Crystal record: BaSrZrPdO6 (F-43m)

BaSrZrPdO6 was modelled from Ba2ZrPdO6 (Fm-3m) by replacing 50% of the Ba by Sr in an ordered pattern.

Our DFT code relaxed the cell in r2SCAN, with our DFT code's soft PAW datasets, plane waves to 500 eV, Gaussian smearing of 0.02 eV. A copy was also relaxed with the hybrid HSE06 (our DFT code) and PBEsol (our DFT code).

Computing times, on virtual CPUs of a shared AMD EPYC server
Method | k-points | One run
r2SCAN (our DFT code) | 6×6×6 | 37 s on 1 CPU
PBEsol (our DFT code) | 6×6×6 | 23 s on 1 CPU
r2SCAN+D3(BJ) (our DFT code) | 6×6×6 | 51 s on 1 CPU
mBEEF (VASP) | 6×6×6 | not given
LC-ωPBE (our DFT code) | 3×3×3 | 43 s on 1 CPU
HSE06 (our DFT code) | 3×3×3 | 29 s on 1 CPU
One run is the wall time to compute the 10-atom cell from scratch, at fixed geometry with those k-points, plus any analysis of its bands, orbitals and charges, which differs between methods. Semilocal runs correct the energies, forces and stresses of LC-ωPBE (our DFT code) and HSE06 (our DFT code) for a coarse k-mesh, and a single run's time leaves them out.

A static permittivity above about 25 can be sensitive to the pseudopotential for Ba. Programs then differ by 10 to 40%, and two that agree can share an error. The HSE06 k-mesh is coarse, which can put its gap about 0.05 eV off.

Property | r2SCAN | HSE06 | PBEsol
Band gap (eV) | 1.59 | 3.04 | 1.28
Formation energy (eV/atom) | −2.615 | −2.423 | −2.462
Volume per atom (Å³) | 13.39 | 13.21 | 13.14
Mean static permittivity | 28.5 | n/a | n/a
Bulk modulus (GPa) | n/a | 174 | 170
Mean electronic permittivity | 6.10 | n/a | n/a

In r2SCAN the gap is direct; the valence edge is mainly O p and Pd d; the conduction edge is mainly Pd d and O p. LC-ωPBE typically makes a semiconductor's gap 4.5 eV too wide. The hybrid LC-ωPBE in our DFT code disagrees on the band gap, giving 8.60 eV.

At 0 K, r2SCAN finds it unstable, with imaginary vibration at the zone centre (down to 56i cm⁻¹), though the hybrid LC-ωPBE in our DFT code finds no imaginary vibration at the zone centre.

The crystal is cubic (F-43m). Its primitive cell in POSCAR format:
BaSrZrPdO6
1.0
0 4.0601 4.0601
4.0601 0 4.0601
4.0601 4.0601 0
O Zr Pd Sr Ba
6 1 1 1 1
Direct
0.7545 0.2455 0.2455
0.2455 0.7545 0.7545
0.2455 0.7545 0.2455
0.7545 0.2455 0.7545
0.2455 0.2455 0.7545
0.7545 0.7545 0.2455
0.5 0.5 0.5
0 0 0
0.25 0.25 0.25
0.75 0.75 0.75